Relaxed structures: Lu3Sc5Te

In Lu3Sc5Te, every Te atom was replaced by S or Se. Each began in the structure of Lu3Sc5Te, and the atoms and the lattice relaxed within its symmetry.

Lu3Sc5S (P-62m), relaxed in PBE:
{"group": "P-62m", "cell": {"a": 8.39, "c": 3.559}, "sites": [["Lu", "3g", 0, 0.604, 0.5], ["S", "1b", 0, 0, 0.5], ["Sc", "2c", "1/3", "2/3", 0], ["Sc", "3f", 0, 0.2478, 0]]}

Lu3Sc5Se (P-62m), relaxed in PBE:
{"group": "P-62m", "cell": {"a": 8.493, "c": 3.575}, "sites": [["Lu", "3g", 0, 0.6083, 0.5], ["Sc", "2c", "1/3", "2/3", 0], ["Sc", "3f", 0, 0.262, 0], ["Se", "1b", 0, 0, 0.5]]}

Lu3Sc5Se (P-62m), held on the lattice of Lu3Sc5Te, relaxed in r2SCAN:
{"group": "P-62m", "cell": {"a": 8.617, "c": 3.627}, "sites": [["Lu", "3g", 0, 0.6037, 0.5], ["Sc", "2c", "1/3", "2/3", 0], ["Sc", "3f", 0, 0.2597, 0], ["Se", "1b", 0, 0, 0.5]]}

Lu3Sc5Se (P-62m), held on the lattice of Lu3Sc5Te, relaxed in PBE:
{"group": "P-62m", "cell": {"a": 8.649, "c": 3.605}, "sites": [["Lu", "3g", 0, 0.607, 0.5], ["Sc", "2c", "1/3", "2/3", 0], ["Sc", "3f", 0, 0.262, 0], ["Se", "1b", 0, 0, 0.5]]}
